Relaxed structures: SrCuBiS3

Films of SrCuBiS3 were cut with (001) or (010) faces. Each has the bulk's composition, and bare surfaces. Indices refer to the conventional cell of the ordered crystal (P21/m). The in-plane lattice was held at the bulk's, and all atoms relaxed.

SrCuBiS3 (P21/m), relaxed in PBEsol (GPAW):
{"group": "P2_1/m", "cell": {"a": 8.39, "b": 3.931, "c": 8.571, "beta": 102.35}, "sites": [["Bi", "2e", 0.3345, 0.25, 0.8314], ["Cu", "2e", 0.082, 0.75, 0.5849], ["S", "2e", 0.1045, 0.75, 0.8659], ["S", "2e", 0.2056, 0.25, 0.5051], ["S", "2e", 0.426, 0.25, 0.1679], ["Sr", "2e", 0.1757, 0.75, 0.2356]]}

The (001) surface of SrCuBiS3 (P21/m), 8.4 Å film, relaxed in r2SCAN (VASP):
12
Lattice="8.474 0 0 0 3.9741 0 0 0 19.1266" pbc="T T F"
S 7.626 0.994 6.561
Bi 5.443 2.981 6.737
S 3.521 0.994 6.772
Sr 1.285 2.981 7.479
Cu 7.153 0.994 8.808
S 5.817 2.981 9.325
S 0.808 0.994 9.802
Cu 7.946 2.981 10.318
Sr 5.34 0.994 11.647
Bi 1.181 0.994 12.39
S 3.104 2.981 12.354
S 7.473 2.981 12.565

The (001) surface of SrCuBiS3 (P21/m), 8.4 Å film, relaxed in PBEsol (GPAW):
12
Lattice="8.3901 0 0 0 3.9313 0 0 0 19.1266" pbc="T T F"
S 7.534 0.983 6.566
S 3.454 0.983 6.779
Bi 5.373 2.949 6.77
Sr 1.247 2.949 7.491
Cu 7.049 0.983 8.806
S 5.75 2.949 9.358
S 0.809 0.983 9.769
Cu 7.9 2.949 10.321
Sr 5.312 0.983 11.636
S 3.105 2.949 12.348
Bi 1.186 0.983 12.357
S 7.415 2.949 12.561

The (010) surface of SrCuBiS3 (P21/m), 7.9 Å film, relaxed in r2SCAN (VASP):
24
Lattice="8.6662 -0.0234 0 -1.8358 8.2728 0 0 0 18.8973" pbc="T T F"
S 4.696 0.86 6.231
S 0.667 3.623 6.277
S -0.453 7.347 6.427
Bi 6.776 2.684 6.634
Sr 5.132 7.06 6.773
Cu 1.718 7.38 7.06
Sr 1.91 1.615 7.95
Bi 0.094 5.421 8.099
S 6.023 4.619 8.212
S 7.53 1.042 8.496
Cu 5.023 0.678 8.575
S 2.927 6.399 8.705
S 3.903 1.851 10.192
Cu 1.808 7.572 10.322
S -0.699 7.208 10.402
S 0.807 3.63 10.685
Bi 6.737 2.828 10.798
Sr 4.92 6.635 10.947
Cu 5.113 0.87 11.837
Sr 1.698 1.189 12.124
Bi 0.055 5.566 12.263
S 7.283 0.902 12.47
S 6.163 4.626 12.62
S 2.134 7.389 12.666

The (010) surface of SrCuBiS3 (P21/m), 7.9 Å film, relaxed in PBEsol (GPAW):
24
Lattice="8.5709 -0.001 0 -1.7945 8.196 0 0 0 18.8973" pbc="T T F"
S 4.786 0.719 6.1
S 0.526 3.444 6.317
S -0.439 7.281 6.409
Bi 6.575 2.65 6.821
Sr 5.138 6.982 6.785
Cu 1.72 7.327 7.022
Sr 1.743 1.509 8.107
Bi 0.101 5.348 8.105
S 5.972 4.713 8.446
Cu 4.964 0.642 8.515
S 7.383 0.95 8.63
S 2.882 6.362 8.733
S 3.894 1.833 10.165
S -0.607 7.245 10.267
Cu 1.812 7.553 10.382
S 0.804 3.482 10.451
Bi 6.675 2.847 10.793
Sr 5.034 6.686 10.79
Cu 5.057 0.868 11.875
Sr 1.639 1.213 12.113
Bi 0.201 5.545 12.076
S 7.216 0.914 12.488
S 6.251 4.751 12.581
S 1.99 7.476 12.797
